Relaxed structures: SrPdH6

In SrPdH6, every Sr atom was replaced by Ca or Ba. Each began in the structure of SrPdH6, and the atoms and the lattice relaxed within its symmetry.

SrPdH6 (R-3m), relaxed in HSE06 (our DFT code):
{"group": "R-3m", "cell": {"a": 4.836, "c": 12.339}, "sites": [["H", "18h", 0.0137, 0.5069, 0.0937], ["Pd", "3b", 0, 0, 0.5], ["Sr", "3a", 0, 0, 0]]}

SrPdH6 (R-3m), relaxed in PBEsol+SOC (our DFT code):
{"group": "R-3m", "cell": {"a": 4.77, "c": 12.016}, "sites": [["H", "18h", 0.0049, 0.5024, 0.0921], ["Pd", "3b", 0, 0, 0.5], ["Sr", "3a", 0, 0, 0]]}

SrPdH6 (R-3m), relaxed in revTPSS (VASP):
{"group": "R-3m", "cell": {"a": 4.788, "c": 12.26}, "sites": [["H", "18h", 0.0038, 0.5019, 0.0926], ["Pd", "3b", 0, 0, 0.5], ["Sr", "3a", 0, 0, 0]]}

CaPdH6 (R-3m), relaxed in PBEsol (Quantum ESPRESSO):
{"group": "R-3m", "cell": {"a": 4.557, "c": 11.69}, "sites": [["Ca", "3a", 0, 0, 0], ["H", "18h", 0.0096, 0.5048, 0.9106], ["Pd", "3b", 0, 0, 0.5]]}

CaPdH6 (R-3m), relaxed in r2SCAN (our DFT code):
{"group": "R-3m", "cell": {"a": 4.611, "c": 11.987}, "sites": [["Ca", "3a", 0, 0, 0], ["H", "18h", 0.0004, 0.5002, 0.9094], ["Pd", "3b", 0, 0, 0.5]]}

CaPdH6 (R-3m), relaxed in PBEsol+SOC (our DFT code):
{"group": "R-3m", "cell": {"a": 4.557, "c": 11.697}, "sites": [["Ca", "3a", 0, 0, 0], ["H", "18h", 0.0089, 0.5045, 0.9105], ["Pd", "3b", 0, 0, 0.5]]}

CaPdH6 (R-3m), relaxed in revTPSS (VASP):
{"group": "R-3m", "cell": {"a": 4.573, "c": 11.938}, "sites": [["Ca", "3a", 0, 0, 0], ["H", "18h", 0.0086, 0.5043, 0.9105], ["Pd", "3b", 0, 0, 0.5]]}

BaPdH6 (R-3m), relaxed in PBEsol (Quantum ESPRESSO):
{"group": "R-3m", "cell": {"a": 5.046, "c": 12.349}, "sites": [["Ba", "3a", 0, 0, 0], ["H", "18h", 0.0225, 0.5113, 0.0937], ["Pd", "3b", 0, 0, 0.5]]}

BaPdH6 (R-3m), relaxed in r2SCAN (our DFT code):
{"group": "R-3m", "cell": {"a": 5.097, "c": 12.721}, "sites": [["Ba", "3a", 0, 0, 0], ["H", "18h", 0.0282, 0.5141, 0.0958], ["Pd", "3b", 0, 0, 0.5]]}

BaPdH6 (R-3m), relaxed in PBEsol+SOC (our DFT code):
{"group": "R-3m", "cell": {"a": 5.037, "c": 12.331}, "sites": [["Ba", "3a", 0, 0, 0], ["H", "18h", 0.0224, 0.5112, 0.0936], ["Pd", "3b", 0, 0, 0.5]]}

BaPdH6 (R-3m), relaxed in revTPSS (VASP):
{"group": "R-3m", "cell": {"a": 5.049, "c": 12.563}, "sites": [["Ba", "3a", 0, 0, 0], ["H", "18h", 0.0198, 0.5099, 0.0944], ["Pd", "3b", 0, 0, 0.5]]}

BaPdH6 (R-3m), held on the lattice of SrPdH6, relaxed in HSE06 (our DFT code):
{"group": "R-3m", "cell": {"a": 4.836, "c": 12.339}, "sites": [["Ba", "3a", 0, 0, 0], ["H", "18h", 0.0106, 0.5053, 0.0959], ["Pd", "3b", 0, 0, 0.5]]}

BaPdH6 (R-3m), held on the lattice of SrPdH6, relaxed in PBEsol (Quantum ESPRESSO):
{"group": "R-3m", "cell": {"a": 4.771, "c": 12.016}, "sites": [["Ba", "3a", 0, 0, 0], ["H", "18h", 0.0006, 0.5003, 0.9049], ["Pd", "3b", 0, 0, 0.5]]}

BaPdH6 (R-3m), held on the lattice of SrPdH6, relaxed in r2SCAN (our DFT code):
{"group": "R-3m", "cell": {"a": 4.828, "c": 12.33}, "sites": [["Ba", "3a", 0, 0, 0], ["H", "18h", 0.0086, 0.5043, 0.096], ["Pd", "3b", 0, 0, 0.5]]}

BaPdH6 (R-3m), held on the lattice of SrPdH6, relaxed in PBEsol+SOC (our DFT code):
{"group": "R-3m", "cell": {"a": 4.771, "c": 12.016}, "sites": [["Ba", "3a", 0, 0, 0], ["H", "18h", 0.0002, 0.5001, 0.095], ["Pd", "3b", 0, 0, 0.5]]}

BaPdH6 (R-3m), held on the lattice of SrPdH6, relaxed in revTPSS (VASP):
{"group": "R-3m", "cell": {"a": 4.788, "c": 12.26}, "sites": [["Ba", "3a", 0, 0, 0], ["H", "18h", 0.0006, 0.5003, 0.9047], ["Pd", "3b", 0, 0, 0.5]]}
